Computed properties of Mg2HgO3 (Cmcm)

This crystal was derived from Mg2ZnO3 (Cmcm; itself made from MgO by substitution) by replacing Zn by Hg.

Structure relaxed by r2SCAN in the program VASP. Relaxed separately: PBEsol (VASP) and the machine-learned potential PET-OMat-S.

Computing times, on virtual CPUs of a shared Intel Xeon server
Method | k-points | One run
r2SCAN (VASP) | 7×7×7 | 3.3 min on 6 CPUs
PBEsol (VASP) | 7×7×7 | 3.1 min on 1 CPU
N12-SX (VASP) | 4×4×4 | 15 min on 16 CPUs
HSE06 (VASP) | 8×8×8 | 2.1 h on 16 CPUs
PET-OMat-S | n/a | under 1 s on 1 CPU
One run is the wall time to compute the 12-atom cell from scratch, at fixed geometry with those k-points, plus any analysis of its bands, orbitals and charges, which differs between methods. HSE06 (VASP) takes its exact exchange from every second k-point along each axis.

The density of states is a broadened average over interpolated bands, and can be 20% or more from the value at the Fermi level itself.

Property | r2SCAN | PBEsol | PET-OMat-S
Formation energy (eV/atom) | −1.927 | −1.814 | n/a
Volume per atom (Å³) | 11.40 | 11.38 | 11.79
Bulk modulus (GPa) | n/a | 143 | 124
Density of states within 0.4 eV of E_F (states/eV per atom) | 0.05 | 0.06 | n/a
Shear modulus (GPa) | n/a | 54 | 47
Debye temperature from elasticity (K) | n/a | 406 | 381
Highest phonon at Γ (cm⁻¹) | n/a | 524 | 519

It has no band gap in r2SCAN, and the states at the Fermi level are mainly O p and Hg d. It has none in HSE06 either.

At 0 K, PBEsol finds a vibration that is very soft or unstable, though PBEsol in the program GPAW finds no imaginary vibration at the zone centre.

Orthorhombic, Cmcm (No. 63), with a = 4.562 Å, b = 13.658 Å, c = 4.391 Å
O 4c (0, 0.4253, 1/4), 4c (0, 0.1035, 1/4), 4c (0, 0.7327, 1/4)
Mg 4c (0, 0.2533, 1/4), 4c (0, 0.5838, 1/4)
Hg 4c (0, 0.0862, 3/4)